Relaxed structures: SiO2

Biaxial strain was applied to SiO2 in the (0001) plane. Positive strain is tensile. The atoms and the rest of the lattice relaxed, so that the only stress is the imposed one.

SiO2 (P3221), -2.4% biaxial strain in the (0001) plane, relaxed in PBEsol (VASP):
{"group": "P3_221", "cell": {"a": 4.839, "c": 5.478}, "sites": [["O", "6c", 0.1301, 0.7212, 0.5552], ["Si", "3a", 0, 0.4639, "1/3"]]}

SiO2 (P3221), -2.4% biaxial strain in the (0001) plane, relaxed in r2SCAN (VASP):
{"group": "P3_221", "cell": {"a": 4.806, "c": 5.458}, "sites": [["O", "6c", 0.1291, 0.7198, 0.5554], ["Si", "3a", 0, 0.4628, "1/3"]]}

SiO2 (P3221), -1.2% biaxial strain in the (0001) plane, relaxed in PBEsol (VASP):
{"group": "P3_221", "cell": {"a": 4.899, "c": 5.464}, "sites": [["O", "6c", 0.1382, 0.7272, 0.5515], ["Si", "3a", 0, 0.4671, "1/3"]]}

SiO2 (P3221), -1.2% biaxial strain in the (0001) plane, relaxed in r2SCAN (VASP):
{"group": "P3_221", "cell": {"a": 4.865, "c": 5.44}, "sites": [["O", "6c", 0.1367, 0.7252, 0.5522], ["Si", "3a", 0, 0.4657, "1/3"]]}

SiO2 (P3221), +1.2% biaxial strain in the (0001) plane, relaxed in PBEsol (VASP):
{"group": "P3_221", "cell": {"a": 5.018, "c": 5.445}, "sites": [["O", "6c", 0.1566, 0.7417, 0.5411], ["Si", "3a", 0, 0.4749, "1/3"]]}

SiO2 (P3221), +1.2% biaxial strain in the (0001) plane, relaxed in r2SCAN (VASP):
{"group": "P3_221", "cell": {"a": 4.983, "c": 5.41}, "sites": [["O", "6c", 0.1535, 0.7381, 0.5434], ["Si", "3a", 0, 0.4728, "1/3"]]}

SiO2 (P3221), +2.4% biaxial strain in the (0001) plane, relaxed in PBEsol (VASP):
{"group": "P3_221", "cell": {"a": 5.077, "c": 5.435}, "sites": [["O", "6c", 0.1673, 0.7508, 0.5341], ["Si", "3a", 0, 0.4797, "1/3"]]}

SiO2 (P3221), +2.4% biaxial strain in the (0001) plane, relaxed in r2SCAN (VASP):
{"group": "P3_221", "cell": {"a": 5.042, "c": 5.396}, "sites": [["O", "6c", 0.1631, 0.746, 0.5375], ["Si", "3a", 0, 0.4771, "1/3"]]}

SiO2 (P3221), +2.4% biaxial strain in the (0001) plane, other dimensions held, relaxed in PBEsol (VASP):
{"group": "P3_221", "cell": {"a": 5.077, "c": 5.453}, "sites": [["O", "6c", 0.169, 0.7524, 0.5325], ["Si", "3a", 0, 0.4806, "1/3"]]}

SiO2 (P3221), +2.4% biaxial strain in the (0001) plane, other dimensions held, relaxed in r2SCAN (VASP):
{"group": "P3_221", "cell": {"a": 5.042, "c": 5.422}, "sites": [["O", "6c", 0.1651, 0.7478, 0.5357], ["Si", "3a", 0, 0.4781, "1/3"]]}
